Relaxed structures: CoSi

Films of CoSi with (001) faces were cut to different thicknesses. Each has the bulk's composition, and bare surfaces. The in-plane lattice was held at the bulk's, and all atoms relaxed.

The (001) surface of CoSi (P213), 6.7 Å film, relaxed in PBE (Quantum ESPRESSO):
12
Lattice="4.4286 0 0 0 4.4286 0 0 0 18.3715" pbc="T T F"
Si 2.946 1.583 6.624
Co 3.753 3.783 6.661
Si 1.532 3.727 7.247
Co 0.694 1.544 7.446
Co 2.846 0.643 8.771
Si 3.741 2.882 8.781
Si 0.687 0.668 9.59
Co 1.583 2.857 9.601
Co 3.734 3.758 10.925
Si 2.897 1.513 11.124
Co 0.676 1.569 11.71
Si 1.482 3.798 11.748
